Orthorhombic MnCoPdNi from first principles

The starting structure is that of NiFe (P4/mmm), with half of the Ni replaced by Pd and Fe replaced by equal parts of Mn and Co in one ordered arrangement.

The geometry is from PBEsol (420 eV cutoff) under symmetry constraints. Values from the machine-learned potential MACE-MPA-0 follow a separate relaxation.

Computing times, on virtual CPUs of a shared Intel Xeon (Granite Rapids) server
Method | k-points | One run
PBEsol | 13×10×7 | 84 s on 4 CPUs
MACE-MPA-0 | n/a | under 1 s on 1 CPU
One run is the wall time to compute the 4-atom cell from scratch, at fixed geometry with those k-points, plus any analysis of its bands, orbitals and charges, which differs between methods.

The density of states is a broadened average over interpolated bands, and can be 20% or more from the value at the Fermi level itself. The formation energy's elemental references include antiferromagnetic fcc Mn. The Fermi velocity is from interpolated bands, which at times puts it 10 to 20% too low. Bulk MnCoPdNi was computed with parallel spins. At its relaxed geometry under PBEsol, the lower of two antiparallel starts ends within 15 meV per magnetic atom, so the true order is left open.

{"space_group": "Pmm2 (No. 25)", "abc_angstrom": [2.635, 3.56, 5.203], "angles": [90, 90, 90], "sites": [["Mn", "1a", 0, 0, 0.0157], ["Co", "1a", 0, 0, 0.4793], ["Ni", "1d", 0.5, 0.5, 0.2597], ["Pd", "1d", 0.5, 0.5, 0.7453]]}

Formation energy (eV/atom): PBEsol gives 0.041, MACE-MPA-0 gives −0.014
Spin moment per atom (μB): PBEsol gives 1.55
Volume per atom (Å³): PBEsol gives 12.20, MACE-MPA-0 gives 12.91
Bulk modulus (GPa): MACE-MPA-0 gives 163
Density of states at E_F (states/eV per atom): PBEsol gives 0.85
Mean Fermi velocity (10⁵ m/s): PBEsol gives 2.7

It has no band gap in PBEsol, and the states at the Fermi level are mainly Co d and Mn d. r2SCAN in a DFT program has no result, as it didn't converge within the allowed steps.

At 0 K, MACE-MPA-0 finds no imaginary vibration in a supercell of 64 atoms. In PBEsol it is unstable against its elements.